Computed properties of HgZnSe2 (Pmc21)

HgZnSe2 was built from HgZnTe2 (Pmc21) by replacing Te by Se.

Our DFT code relaxed the cell in r2SCAN, with our DFT code's soft PAW datasets, plane waves to 500 eV, Gaussian smearing of 0.02 eV. That geometry also served for the hybrid HSE06 (VASP).

Computing times, on virtual CPUs of a shared AMD EPYC server
Method | k-points | One run
r2SCAN (our DFT code) | 6×3×3 | 48 s on 1 CPU
MN15-L (VASP) | 6×3×3 | not given
SCAN (GPAW) | 6×3×3 | not given
SCAN0 (VASP) | 3×2×2 | not given
HSE06 (VASP) | 3×2×2 | not given
One run is the wall time to compute the 8-atom cell from scratch, at fixed geometry with those k-points, plus any analysis of its bands, orbitals and charges, which differs between methods.

Spin-orbit coupling is left out of the properties listed below, though the crystal holds Hg. For the thermal conductivity, force constants were fitted to randomly displaced supercells, with k-meshes of their own, for the phonons' Boltzmann equation with three-phonon, four-phonon and isotope scattering. The crystal is perfect, ordered and at its 0 K volume, and conduction and scattering by electrons are left out. With r2SCAN or PBEsol, half of about 90 measured crystals came within a fifth and nine in ten within a factor of 2, not counting the softest and most anharmonic, for which no value is given. Heat that tunnels between modes is added, by Wigner's formula. Where a gap was too narrow for Born charges, long-range dipole forces are left out, which in tests changed a value by up to about 10%. A random alloy can conduct several times less than an ordered one, and tens of times less if its masses differ widely. A learned potential lacks long-range dipole forces, and is typically 10 to 25% from DFT.

Band gap (eV): r2SCAN gives 0.41, HSE06 gives 0.98
Formation energy (eV/atom): r2SCAN gives −0.534
Volume per atom (Å³): r2SCAN gives 25.91
Mean lattice thermal conductivity at 300 K (W/(m K)): r2SCAN gives 1.34

In r2SCAN the valence edge is mainly Se p; the conduction edge is mainly Hg s, Zn s and Se s. SCAN0 typically makes a semiconductor's gap 0.7 eV too wide. The hybrid SCAN0 in the program VASP disagrees on the band gap, giving 1.77 eV. All-electron PBEsol in the program FLEUR disagrees on the band gap, giving 0.00 eV.

At 0 K, r2SCAN finds no imaginary vibration at the zone centre.

The crystal is orthorhombic (Pmc21). Its primitive cell in POSCAR format:
HgZnSe2
1.0
4.1481 0 0
0 7.2666 0
0 0 6.8763
Zn Se Hg
2 4 2
Direct
0.5 0.3377 0.5072
0.5 0.6623 0.0072
0 0.1798 0.6109
0 0.8202 0.1109
0.5 0.3537 0.1495
0.5 0.6463 0.6495
0 0.1732 0.9977
0 0.8268 0.4977